Sr4GeTeI2 (P2/m)

The starting structure is a calculated one from the Alexandria database (agm004853747).

Method
The geometry is from r2SCAN (our DFT code, 500 eV cutoff) under symmetry constraints. Values from the hybrid HSE06 (VASP), PBEsol (our DFT code) and the machine-learned potential PET-OMAD-S follow a separate relaxation.

Computing times, on virtual CPUs of a shared AMD EPYC server
Method | k-points | One run
r2SCAN (our DFT code) | 4×6×4 | 1.8 min on 1 CPU
r2SCAN (VASP) | 4×6×4 | not given
PBEsol (our DFT code) | 4×6×4 | 51 s on 1 CPU
r2SCAN+D3(BJ) (VASP) | 4×6×4 | not given
r2SCAN-L (VASP) | 4×6×4 | not given
HISS (our DFT code) | 2×3×2 | 73 s on 1 CPU
HSE06 (VASP) | 2×3×2 | not given
PET-OMAD-S | n/a | under 1 s on 1 CPU
One run is the wall time to compute the 8-atom cell from scratch, at fixed geometry with those k-points, plus any analysis of its bands, orbitals and charges, which differs between methods. Semilocal runs correct the energies, forces and stresses of HISS (our DFT code) and HSE06 (VASP) for a coarse k-mesh, and a single run's time leaves them out.

Spin-orbit coupling is left out of the properties listed below, though the crystal holds I and Te. The formation energy's elemental references include the I2 molecule. The HSE06 k-mesh is coarse, which can put its gap about 0.05 eV off.

Structure
data_Sr4GeTeI2
_symmetry_space_group_name_H-M 'P2/m'
_symmetry_Int_Tables_number 10
_cell_length_a 8.304
_cell_length_b 4.744
_cell_length_c 8.37
_cell_angle_alpha 90
_cell_angle_beta 109.25
_cell_angle_gamma 90
loop_
_atom_site_label
_atom_site_fract_x
_atom_site_fract_y
_atom_site_fract_z
Ge1 0 0 0
Sr1 0.7617 0 0.2071
Sr2 0.2154 0.5 0.2037
Te1 0.5 0.5 0
I1 0 0.5 0.5
I2 0.5 0 0.5

Stability
At 0 K, r2SCAN finds no imaginary vibration at the zone centre.

Properties
Property | r2SCAN | HSE06 | PBEsol | PET-OMAD-S
Band gap (eV) | 0.40 | 0.72 | 0.02 | n/a
Formation energy (eV/atom) | −1.577 | −1.454 | −1.380 | −1.354
Volume per atom (Å³) | 38.91 | 39.21 | 37.05 | 37.13
Bulk modulus (GPa) | n/a | n/a | 23 | 22
Harmonic-mean electron mass (m_e) | 0.367 | 0.366 | n/a | n/a
Shear modulus (GPa) | n/a | n/a | 14 | 12

In r2SCAN the gap is direct; the valence edge is mainly Ge p; the conduction edge is mainly Sr d.